Orthorhombic W2TaNbC4 from first principles

W2TaNbC4 was modelled from Ti2TaNbC4 (Pmmm; itself made from TaC by substitution) by replacing Ti by W.

The geometry is from r2SCAN (our DFT code, 500 eV cutoff) under symmetry constraints. Values from the hybrid HSE06 (our DFT code), PBEsol (our DFT code) and the machine-learned potential PET-OMAD-S follow a separate relaxation.

Computing times, on virtual CPUs of a shared AMD EPYC server
Method | k-points | One run
r2SCAN (our DFT code) | 12×9×6 | 46 s on 1 CPU
r2SCAN (VASP) | 12×9×6 | not given
PBEsol (our DFT code) | 12×9×6 | 40 s on 1 CPU
r2SCAN+SOC (our DFT code) | 12×9×6 | 54 s on 2 CPUs
HSE06 (our DFT code) | 10×7×5 | 32 s on 4 CPUs
PET-OMAD-S | n/a | under 1 s on 1 CPU
PBEsol+DMFT (w2dynamics) | 14×10×6 | not given
One run is the wall time to compute the 8-atom cell from scratch, at fixed geometry with those k-points, plus any analysis of its bands, orbitals and charges, which differs between methods. DMFT's k-points and times are for primitive cells, which can have fewer atoms, and one run covers its bands and all the iterations of its loop.

The formation energy's elemental references include diamond-cubic C. HSE06 tends to make a metal's bands too wide and its moments too large, so a GGA is often nearer to measurement. The density of states is a broadened average over interpolated bands, and can be 20% or more from the value at the Fermi level itself.

Property | r2SCAN | HSE06 | PBEsol | PET-OMAD-S
Formation energy (eV/atom) | −0.240 | −0.209 | −0.239 | −0.220
Volume per atom (Å³) | 10.76 | 10.60 | 10.59 | 10.63
Bulk modulus (GPa) | n/a | n/a | 360 | 325
Density of states at E_F (states/eV per atom) | 0.40 | 0.33 | 0.41 | n/a
Shear modulus (GPa) | n/a | n/a | 215 | 143
Debye temperature from elasticity (K) | n/a | n/a | 600 | 494
Highest phonon at Γ (cm⁻¹) | n/a | n/a | 698 | 691

It has no band gap in r2SCAN. It has none in HSE06 either. Dynamical mean-field theory (PBEsol+DMFT in w2dynamics; U = 3 eV and J = 0.48 eV on Nb d) describes the paramagnet at 600 K. Such results depend on U and J. The paramagnet is a Fermi liquid. It has a mass enhancement of 1.0 and no large unscreened d moment.

At 0 K, PBEsol finds no imaginary vibration at the zone centre, though PET-OMAD-S finds it unstable, with imaginary vibration at the zone centre (down to 88i cm⁻¹).

The crystal is orthorhombic (Pmmm). Its primitive cell in extended XYZ format, in Å:
8
Lattice="3.1327 0 0 0 4.4058 0 0 0 6.238" pbc="T T T"
C 0 2.203 1.544
C 0 2.203 4.694
C 1.566 0 0
C 1.566 0 3.119
W 0 0 4.637
W 0 0 1.601
Nb 1.566 2.203 3.119
Ta 1.566 2.203 0